Relaxed structures: MoPt

In MoPt, every Pt atom was replaced by Al or Ru. Each began in the structure of MoPt, and the atoms and the lattice relaxed within its symmetry.

MoAl (Pmma), unstable to distortion according to a learned potential, relaxed in PBEsol (VASP):
{"group": "Pmma", "cell": {"a": 4.518, "b": 2.713, "c": 4.888}, "sites": [["Al", "2f", 0.25, 0.5, 0.3469], ["Mo", "2e", 0.25, 0, 0.8501]]}

MoAl (Pmma), unstable to distortion according to a learned potential, relaxed in LDA (Quantum ESPRESSO):
{"group": "Pmma", "cell": {"a": 4.485, "b": 2.691, "c": 4.848}, "sites": [["Al", "2f", 0.25, 0.5, 0.3468], ["Mo", "2e", 0.25, 0, 0.8497]]}

MoRu (Pmma), relaxed in PBEsol (VASP):
{"group": "Pmma", "cell": {"a": 4.369, "b": 2.779, "c": 4.724}, "sites": [["Mo", "2e", 0.25, 0, 0.8208], ["Ru", "2f", 0.25, 0.5, 0.3189]]}

MoRu (Pmma), relaxed in LDA (Quantum ESPRESSO):
{"group": "Pmma", "cell": {"a": 4.339, "b": 2.76, "c": 4.696}, "sites": [["Mo", "2e", 0.25, 0, 0.8214], ["Ru", "2f", 0.25, 0.5, 0.3194]]}

MoRu (Pmma), held on the lattice of MoPt, relaxed in PBEsol (VASP):
{"group": "Pmma", "cell": {"a": 4.454, "b": 2.718, "c": 4.914}, "sites": [["Mo", "2e", 0.25, 0, 0.829], ["Ru", "2f", 0.25, 0.5, 0.3248]]}

MoRu (Pmma), held on the lattice of MoPt, relaxed in LDA (Quantum ESPRESSO):
{"group": "Pmma", "cell": {"a": 4.427, "b": 2.702, "c": 4.884}, "sites": [["Mo", "2e", 0.25, 0, 0.8291], ["Ru", "2f", 0.25, 0.5, 0.3251]]}

MoRu (Pmma), held on the lattice of MoPt, relaxed in r2SCAN (VASP):
{"group": "Pmma", "cell": {"a": 4.479, "b": 2.733, "c": 4.957}, "sites": [["Mo", "2e", 0.25, 0, 0.8287], ["Ru", "2f", 0.25, 0.5, 0.323]]}
